Relaxed structures: SnGeSi

In SnGeSi, a fraction x of the Sn atoms was replaced by Pb. Every composition used one cell of 12 atoms with 4 of these sites, and the atoms and the lattice relaxed.

SnGeSi (Cm), relaxed in r2SCAN (VASP):
{"group": "Cm", "cell": {"a": 13.775, "b": 4.16, "c": 11.823, "beta": 115.36}, "sites": [["Ge", "2a", 0.1653, 0.5, 0.0608], ["Ge", "2a", 0.3355, 0.5, 0.0361], ["Ge", "2a", 0.3361, 0.5, 0.5665], ["Ge", "2a", 0.3446, 0, 0.9228], ["Si", "2a", 0.1714, 0.5, 0.5878], ["Si", "2a", 0.4906, 0.5, 0.2344], ["Si", "2a", 0.4943, 0.5, 0.7622], ["Si", "2a", 0.499, 0, 0.8723], ["Sn", "2a", 0.0077, 0.5, 0.3708], ["Sn", "2a", 0.1594, 0, 0.1921], ["Sn", "2a", 0.1631, 0, 0.713], ["Sn", "2a", 0.333, 0, 0.4313]]}

SnGeSi (Cm), relaxed in PBEsol (GPAW):
{"group": "Cm", "cell": {"a": 13.751, "b": 4.154, "c": 11.795, "beta": 115.34}, "sites": [["Ge", "2a", 0.1655, 0.5, 0.061], ["Ge", "2a", 0.3355, 0.5, 0.0359], ["Ge", "2a", 0.336, 0.5, 0.5658], ["Ge", "2a", 0.3446, 0, 0.9227], ["Si", "2a", 0.171, 0.5, 0.588], ["Si", "2a", 0.4909, 0.5, 0.235], ["Si", "2a", 0.4947, 0.5, 0.7624], ["Si", "2a", 0.499, 0, 0.8717], ["Sn", "2a", 0.0077, 0.5, 0.3711], ["Sn", "2a", 0.1594, 0, 0.1922], ["Sn", "2a", 0.1631, 0, 0.7133], ["Sn", "2a", 0.3327, 0, 0.4306]]}

SnGeSi (Cm), relaxed in LDA (VASP):
{"group": "Cm", "cell": {"a": 13.698, "b": 4.139, "c": 11.751, "beta": 115.35}, "sites": [["Ge", "2a", 0.1655, 0.5, 0.0606], ["Ge", "2a", 0.3354, 0.5, 0.0357], ["Ge", "2a", 0.3361, 0.5, 0.5662], ["Ge", "2a", 0.3448, 0, 0.9229], ["Si", "2a", 0.1713, 0.5, 0.5881], ["Si", "2a", 0.4906, 0.5, 0.2344], ["Si", "2a", 0.4944, 0.5, 0.7627], ["Si", "2a", 0.4989, 0, 0.8719], ["Sn", "2a", 0.0075, 0.5, 0.371], ["Sn", "2a", 0.1596, 0, 0.192], ["Sn", "2a", 0.1632, 0, 0.7137], ["Sn", "2a", 0.3327, 0, 0.4308]]}

Sn3PbGe4Si4 (Cm), relaxed in PBEsol (GPAW):
{"group": "Cm", "cell": {"a": 13.803, "b": 4.172, "c": 11.866, "beta": 115.32}, "sites": [["Ge", "2a", 0.1661, 0.5, 0.0603], ["Ge", "2a", 0.335, 0.5, 0.0336], ["Ge", "2a", 0.3362, 0.5, 0.5677], ["Ge", "2a", 0.345, 0, 0.9221], ["Pb", "2a", 0.0075, 0.5, 0.3715], ["Si", "2a", 0.1732, 0.5, 0.5926], ["Si", "2a", 0.4902, 0.5, 0.2298], ["Si", "2a", 0.4952, 0.5, 0.7632], ["Si", "2a", 0.4993, 0, 0.872], ["Sn", "2a", 0.1596, 0, 0.1907], ["Sn", "2a", 0.1636, 0, 0.7151], ["Sn", "2a", 0.3292, 0, 0.4314]]}

SnPbGe2Si2 (Cm), relaxed in PBEsol (GPAW):
{"group": "Cm", "cell": {"a": 13.887, "b": 4.188, "c": 11.941, "beta": 115.48}, "sites": [["Ge", "2a", 0.1523, 0.5, 0.0742], ["Ge", "2a", 0.1637, 0, 0.4335], ["Ge", "2a", 0.1638, 0, 0.9643], ["Ge", "2a", 0.3341, 0, 0.9435], ["Pb", "2a", 0.3375, 0.5, 0.2865], ["Pb", "2a", 0.34, 0.5, 0.8066], ["Si", "2a", 0.0014, 0.5, 0.1282], ["Si", "2a", 0.0086, 0, 0.2365], ["Si", "2a", 0.0122, 0, 0.7647], ["Si", "2a", 0.3293, 0, 0.4168], ["Sn", "2a", 0.1638, 0.5, 0.5652], ["Sn", "2a", 0.4933, 0, 0.63]]}

SnPbGe2Si2 (Cm), relaxed in LDA (VASP):
{"group": "Cm", "cell": {"a": 13.848, "b": 4.174, "c": 11.913, "beta": 115.52}, "sites": [["Ge", "2a", 0.1516, 0.5, 0.0735], ["Ge", "2a", 0.1635, 0, 0.4332], ["Ge", "2a", 0.1639, 0, 0.9647], ["Ge", "2a", 0.3339, 0, 0.9444], ["Pb", "2a", 0.3374, 0.5, 0.2858], ["Pb", "2a", 0.3393, 0.5, 0.8064], ["Si", "2a", 0.0015, 0.5, 0.1279], ["Si", "2a", 0.0095, 0, 0.236], ["Si", "2a", 0.0131, 0, 0.7654], ["Si", "2a", 0.329, 0, 0.4177], ["Sn", "2a", 0.1634, 0.5, 0.5647], ["Sn", "2a", 0.4937, 0, 0.6305]]}

SnPb3Ge4Si4 (Cm), relaxed in PBEsol (GPAW):
{"group": "Cm", "cell": {"a": 13.941, "b": 4.207, "c": 12.013, "beta": 115.44}, "sites": [["Ge", "2a", 0.1666, 0.5, 0.0558], ["Ge", "2a", 0.3356, 0.5, 0.033], ["Ge", "2a", 0.3366, 0.5, 0.5687], ["Ge", "2a", 0.348, 0, 0.925], ["Pb", "2a", 0.0065, 0.5, 0.3701], ["Pb", "2a", 0.1604, 0, 0.192], ["Pb", "2a", 0.1628, 0, 0.7151], ["Si", "2a", 0.1728, 0.5, 0.5877], ["Si", "2a", 0.487, 0.5, 0.2298], ["Si", "2a", 0.492, 0.5, 0.7645], ["Si", "2a", 0.499, 0, 0.8722], ["Sn", "2a", 0.3328, 0, 0.4359]]}

PbGeSi (Cm), relaxed in r2SCAN (VASP):
{"group": "Cm", "cell": {"a": 14.023, "b": 4.232, "c": 12.148, "beta": 115.5}, "sites": [["Ge", "2a", 0.1662, 0.5, 0.0538], ["Ge", "2a", 0.335, 0.5, 0.0321], ["Ge", "2a", 0.3368, 0.5, 0.5756], ["Ge", "2a", 0.3474, 0, 0.9247], ["Pb", "2a", 0.0102, 0.5, 0.3678], ["Pb", "2a", 0.1593, 0, 0.1883], ["Pb", "2a", 0.1612, 0, 0.715], ["Pb", "2a", 0.3343, 0, 0.4368], ["Si", "2a", 0.1726, 0.5, 0.5885], ["Si", "2a", 0.4865, 0.5, 0.2265], ["Si", "2a", 0.4915, 0.5, 0.7671], ["Si", "2a", 0.4989, 0, 0.8738]]}

PbGeSi (Cm), relaxed in PBEsol (GPAW):
{"group": "Cm", "cell": {"a": 13.996, "b": 4.22, "c": 12.112, "beta": 115.47}, "sites": [["Ge", "2a", 0.1664, 0.5, 0.0541], ["Ge", "2a", 0.3352, 0.5, 0.032], ["Ge", "2a", 0.3369, 0.5, 0.5748], ["Ge", "2a", 0.3475, 0, 0.9245], ["Pb", "2a", 0.0101, 0.5, 0.3685], ["Pb", "2a", 0.1589, 0, 0.1881], ["Pb", "2a", 0.1615, 0, 0.7158], ["Pb", "2a", 0.3334, 0, 0.4355], ["Si", "2a", 0.1722, 0.5, 0.5887], ["Si", "2a", 0.487, 0.5, 0.2275], ["Si", "2a", 0.4921, 0.5, 0.7673], ["Si", "2a", 0.4989, 0, 0.8732]]}

PbGeSi (Cm), relaxed in LDA (VASP):
{"group": "Cm", "cell": {"a": 13.961, "b": 4.207, "c": 12.096, "beta": 115.48}, "sites": [["Ge", "2a", 0.1666, 0.5, 0.0533], ["Ge", "2a", 0.3348, 0.5, 0.0312], ["Ge", "2a", 0.3373, 0.5, 0.5759], ["Ge", "2a", 0.3481, 0, 0.925], ["Pb", "2a", 0.0091, 0.5, 0.368], ["Pb", "2a", 0.1599, 0, 0.1885], ["Pb", "2a", 0.1617, 0, 0.7167], ["Pb", "2a", 0.3335, 0, 0.4355], ["Si", "2a", 0.1727, 0.5, 0.5882], ["Si", "2a", 0.4859, 0.5, 0.2257], ["Si", "2a", 0.4915, 0.5, 0.7682], ["Si", "2a", 0.4989, 0, 0.8738]]}
